YAl3O6 (Pm)

This crystal was modelled from GaAl3O6 (Pm; itself made from Al2O3 by substitution) by replacing Ga by Y.

VASP relaxed the cell in PBE, with PBE PAW potentials (O, Al, Y_sv), a 520 eV cutoff, Gaussian smearing of 0.02 eV. That geometry also served for rSCAN (VASP). A copy was also relaxed with the machine-learned potential MACE-MPA-0.

Computing times, on virtual CPUs of a shared server
Method | k-points | One run
PBE (VASP) | 5×9×5 | 2 min on 1 CPU
rSCAN (VASP) | 5×9×5 | 2.9 min on 2 CPUs
MACE-MPA-0 | n/a | under 1 s on 1 CPU
One run is the wall time to compute the 10-atom cell from scratch, at fixed geometry with those k-points, plus any analysis of its bands, orbitals and charges, which differs between methods.

An atom moved by 1.2 Å as the cell relaxed, so its bonds may not be those that it was built with. The cell's proportions changed by 52% as it relaxed.

Band gap (eV): PBE gives 3.49, rSCAN gives 4.02
Formation energy (eV/atom): PBE gives −3.017, MACE-MPA-0 gives −3.152
Volume per atom (Å³): PBE gives 11.23, MACE-MPA-0 gives 11.33
Bulk modulus (GPa): MACE-MPA-0 gives 119
Harmonic-mean electron mass (m_e): PBE gives 0.667, rSCAN gives 0.749

In PBE the gap is indirect; the valence edge is mainly O p.

At 0 K, MACE-MPA-0 finds no imaginary vibration in a supercell of 80 atoms.

data_YAl3O6
_symmetry_space_group_name_H-M 'Pm'
_symmetry_Int_Tables_number 6
_cell_length_a 4.886
_cell_length_b 3.052
_cell_length_c 7.533
_cell_angle_alpha 90
_cell_angle_beta 90.22
_cell_angle_gamma 90
loop_
_atom_site_label
_atom_site_fract_x
_atom_site_fract_y
_atom_site_fract_z
O1 0.047 0 0.0595
O2 0.4212 0 0.7234
O3 0.0778 0 0.4415
O4 0.5181 0.5 0.0449
O5 0.9434 0.5 0.7085
O6 0.5906 0.5 0.463
Al1 0.7718 0 0.6095
Al2 0.3735 0 0.9627
Al3 0.2616 0.5 0.581
Y1 0.889 0.5 0.2239